Relaxed structures: CS2

The crystal structure of CS2 was changed from Pa-3 to trigonal prismatic (2H) or octahedral (1T). The composition was held, and the atoms and the lattice relaxed within each structure's symmetry.

CS2 (Pa-3), relaxed in r2SCAN+D3(BJ) (VASP):
{"group": "Pa-3", "cell": {"a": 6.805}, "sites": [["C", "4a", 0, 0, 0], ["S", "8c", 0.1313, 0.1313, 0.1313]]}

CS2 (Pa-3), relaxed in LDA (GPAW):
{"group": "Pa-3", "cell": {"a": 6.446}, "sites": [["C", "4a", 0, 0, 0], ["S", "8c", 0.139, 0.139, 0.139]]}

CS2 (P63/mmc), unstable to distortion according to a learned potential, relaxed in r2SCAN+D3(BJ) (VASP):
{"group": "P6_3/mmc", "cell": {"a": 2.789, "c": 12.167}, "sites": [["C", "2c", "1/3", "2/3", 0.25], ["S", "4f", "1/3", "2/3", 0.6352]]}

CS2 (P63/mmc), unstable to distortion according to a learned potential, relaxed in rev-vdW-DF2 (VASP):
{"group": "P6_3/mmc", "cell": {"a": 2.805, "c": 11.998}, "sites": [["C", "2c", "1/3", "2/3", 0.25], ["S", "4f", "1/3", "2/3", 0.6327]]}

CS2 (P63/mmc), unstable to distortion according to a learned potential, relaxed in LDA (GPAW):
{"group": "P6_3/mmc", "cell": {"a": 2.741, "c": 11.754}, "sites": [["C", "2c", "1/3", "2/3", 0.25], ["S", "4f", "1/3", "2/3", 0.6326]]}

CS2 (P-3m1), unstable to distortion according to a learned potential, relaxed in r2SCAN+D3(BJ) (VASP):
{"group": "P-3m1", "cell": {"a": 2.899, "c": 5.829}, "sites": [["C", "1a", 0, 0, 0], ["S", "2d", "1/3", "2/3", 0.2128]]}

CS2 (P-3m1), unstable to distortion according to a learned potential, relaxed in rev-vdW-DF2 (VASP):
{"group": "P-3m1", "cell": {"a": 2.908, "c": 5.78}, "sites": [["C", "1a", 0, 0, 0], ["S", "2d", "1/3", "2/3", 0.2168]]}

CS2 (P-3m1), unstable to distortion according to a learned potential, relaxed in LDA (GPAW):
{"group": "P-3m1", "cell": {"a": 2.854, "c": 5.666}, "sites": [["C", "1a", 0, 0, 0], ["S", "2d", "1/3", "2/3", 0.2178]]}
